Relaxed structures: Zn5Te2SSe2

The amount of P in Zn5Te2SSe2 was varied, by putting it in place of one Te atom (site 2 of 2) in cells of 30 and 20 atoms. In each cell the atoms and the lattice relaxed.

Zn5Te2SSe2 (P1), relaxed in r2SCAN:
10
Lattice="6.4689 -2.8927 0.0008 6.4693 2.8936 0.0014 -6.468 0.0002 6.4682" pbc="T T T"
Se 4.56 1.439 0.592
Zn 9.129 -0.003 1.18
Te 7.083 -1.443 1.932
Zn 5.196 0.236 2.651
Te 3.263 -1.438 3.273
Zn 1.163 -0.066 4.012
S -0.661 -1.449 4.577
Zn -2.509 -0.137 5.237
Se 1.93 1.445 5.803
Zn 6.432 -0.023 6.33

P substituting for Te (site 2 of 2) in Zn5Te2SSe2 (P1), 16.7% P, relaxed in r2SCAN:
30
Lattice="-6.4124 -0.0133 -6.441 6.4061 0.0004 -6.4347 6.4 -8.5802 -0.0055" pbc="T T T"
Zn 2.701 -2.692 -11.478
Te 7.037 -7.186 -10.943
Zn 5.159 -5.494 -10.236
Te 3.219 -7.162 -9.624
P 3.227 -1.434 -9.62
Zn 1.1 -5.804 -8.898
Zn 1.365 -0.229 -8.948
S 5.715 -4.276 -8.325
S -0.61 -1.441 -8.346
Zn 3.842 -2.837 -7.883
Zn -2.46 -0.152 -7.652
Se 8.3 -7.179 -7.142
Se 1.917 -4.287 -7.147
Se -4.48 -1.458 -7.061
Zn 6.355 -5.747 -6.587
Zn -0.041 -2.906 -6.583
Se 4.489 -1.451 -5.882
Se 4.517 -7.197 -5.811
Se -1.924 -4.285 -5.821
Zn 9.015 -8.58 -5.277
Zn 2.633 -5.72 -5.307
Te 7.05 -4.269 -4.536
Te 0.565 -1.43 -4.499
Zn 5.154 -2.616 -3.818
Zn 4.911 -8.517 -3.715
Te 3.231 -4.286 -3.195
Zn 1.145 -2.922 -2.419
S 5.708 -7.18 -1.906
Zn 3.907 -5.848 -1.194
Zn -0.04 -0.019 -0.143

P substituting for Te (site 2 of 2) in Zn5Te2SSe2 (P1), 16.7% P, relaxed in PBEsol:
30
Lattice="-6.3694 -0.0107 -6.3976 6.3646 0.0004 -6.3928 6.3595 -8.5191 -0.0045" pbc="T T T"
Zn 2.687 -2.673 -11.406
Te 6.989 -7.134 -10.864
Zn 5.128 -5.447 -10.168
Te 3.201 -7.105 -9.56
P 3.207 -1.422 -9.554
Zn 1.352 -0.229 -8.889
Zn 1.092 -5.762 -8.838
S 5.678 -4.243 -8.267
S -0.605 -1.426 -8.289
Zn 3.822 -2.82 -7.828
Zn -2.443 -0.15 -7.603
Se 8.244 -7.127 -7.097
Se 1.908 -4.253 -7.1
Se -4.449 -1.445 -7.013
Zn 6.313 -5.704 -6.544
Zn -0.039 -2.881 -6.539
Se 4.49 -7.147 -5.77
Se -1.914 -4.25 -5.784
Se 4.461 -1.443 -5.843
Zn 2.614 -5.681 -5.272
Zn 8.959 -8.517 -5.242
Te 7.008 -4.238 -4.507
Te 0.562 -1.416 -4.467
Zn 5.123 -2.595 -3.79
Zn 4.885 -8.452 -3.688
Te 3.213 -4.257 -3.175
Zn 1.138 -2.903 -2.405
S 5.672 -7.13 -1.893
Zn 3.883 -5.81 -1.188
Zn -0.039 -0.017 -0.141

P substituting for Te (site 2 of 2) in Zn5Te2SSe2 (P1), 25% P, relaxed in r2SCAN:
20
Lattice="-6.3685 -2.8698 -0.004 -0.0016 2.8645 -6.396 6.3589 -8.5879 0.004" pbc="T T T"
Se -1.906 -4.266 -5.786
Se -1.903 1.369 -5.811
Zn 2.606 -5.741 -5.254
Zn -3.69 -2.676 -5.032
Te 0.608 -7.205 -4.466
Te 0.608 -1.382 -4.477
Zn -1.239 -5.481 -3.772
Zn -1.475 0.071 -3.708
Te 3.21 -4.288 -3.164
P -3.157 -1.436 -3.163
Zn 1.32 -8.84 -2.497
Zn 1.131 -2.9 -2.409
S 5.722 -7.2 -1.903
S -0.679 -4.262 -1.873
Zn -2.561 -2.842 -1.413
Zn 3.926 -5.866 -1.2
Se 1.897 -7.187 -0.705
Se -4.439 -4.287 -0.64
Zn -0.026 -5.733 -0.143
Zn -0.058 -0.053 -0.148

P substituting for Te (site 2 of 2) in Zn5Te2SSe2 (P1), 25% P, relaxed in PBEsol:
20
Lattice="-6.327 -2.8519 -0.0041 -0.0015 2.8461 -6.353 6.3146 -8.528 0.0061" pbc="T T T"
Se -1.888 1.356 -5.77
Se -1.898 -4.235 -5.749
Zn 2.586 -5.701 -5.218
Zn -3.669 -2.661 -4.998
Te 0.601 -7.157 -4.43
Te 0.605 -1.37 -4.447
Zn -1.231 -5.438 -3.746
Zn -1.461 0.075 -3.679
Te 3.19 -4.256 -3.143
P -3.134 -1.424 -3.139
Zn 1.304 -8.783 -2.478
Zn 1.12 -2.881 -2.394
S 5.685 -7.148 -1.889
S -0.678 -4.232 -1.856
Zn -2.543 -2.826 -1.402
Zn 3.898 -5.827 -1.192
Se 1.88 -7.138 -0.704
Se -4.409 -4.259 -0.634
Zn -0.028 -5.693 -0.141
Zn -0.059 -0.051 -0.148
